Relaxed structures: W2S3Se

Sheets with different numbers of (001) layers were taken from layered W2S3Se, stacked as in the bulk. Indices refer to the conventional cell of the ordered crystal (Pm). On the hexagonal axes of the simpler crystal in which S and Se aren't told apart, (001) is of the type {0001}. Each sheet stands free in vacuum, and its atoms and in-plane lattice relaxed.

W2S3Se (Pm), relaxed in PBE+D3(BJ) (VASP):
{"group": "Pm", "cell": {"a": 5.517, "b": 3.188, "c": 6.403, "beta": 106.6}, "sites": [["S", "1a", 0.5834, 0, 0.7479], ["S", "1a", 0.7507, 0, 0.2582], ["S", "1b", 0.2524, 0.5, 0.2547], ["Se", "1b", 0.0741, 0.5, 0.7211], ["W", "1a", 0.9986, 0, 0.0036], ["W", "1b", 0.5034, 0.5, 0.0023]]}

A sheet of W2S3Se (Pm), 2 layers, relaxed in PBE+D3(BJ) (VASP):
12
Lattice="3.1893 0 0 0 5.518 0 0 0 22.4318" pbc="T T F"
S 1.595 0.922 6.508
S 0 3.677 6.479
W 1.595 2.775 8.054
W 0 5.504 8.054
S 0 3.678 9.617
Se 1.595 0.922 9.784
S 0 5.501 12.648
S 1.595 2.756 12.67
W 0 1.817 14.213
W 1.595 4.602 14.22
S 0 5.511 15.78
Se 1.595 2.748 15.952
